Sb2Os2O7 (Fd-3m)

Sb2Os2O7 was built from Bi2Os2O7 (Fd-3m) by replacing Bi by Sb.

How was it computed?
r2SCAN: meta-GGA DFT (VASP), gave the structure
HSE06: hybrid DFT (VASP), at the r2SCAN geometry
SevenNet-0: machine-learned potential, relaxed for itself

Computing times, on virtual CPUs of a shared Intel Xeon server
Method | k-points | One run
r2SCAN (VASP) | 6×6×6 | not given
r2SCAN (GPAW) | 6×6×6 | 31 min on 8 CPUs
SCAN (VASP) | 6×6×6 | not given
HSE06 (VASP) | 3×3×3 | not given
SevenNet-0 | n/a | under 1 s on 1 CPU
One run is the wall time to compute the 22-atom cell from scratch, at fixed geometry with those k-points, plus any analysis of its bands, orbitals and charges, which differs between methods.

A machine-learned potential finds that this structure, once disturbed, distorts and gains at least 34 meV per atom. Spin-orbit coupling is left out of the properties listed below, though the crystal holds Os.

What does the calculation predict?
Method | Band gap (eV) | Formation energy (eV/atom) | Volume per atom (Å³) | Bulk modulus (GPa)
r2SCAN | 0.16 | −1.088 | 11.96 | n/a
HSE06 | 0.33 | n/a | n/a | n/a
SevenNet-0 | n/a | −1.046 | 12.18 | 215

What is known of its stability?
At 0 K, SevenNet-0 finds it unstable, with imaginary vibration at the zone centre (down to 181i cm⁻¹).

Where are the atoms?
Cubic, Fd-3m (No. 227, origin choice 1), with a = 10.172 Å
O 48f (0, 0, 0.2111), 8b (0, 0, 1/2)
Os 16c (0.1250, 0.1250, 0.1250)
Sb 16d (0.1250, 0.1250, 0.6250)

Sb has 8 O at 2.20 to 2.45 Å; Os has 6 O at 2.00 Å.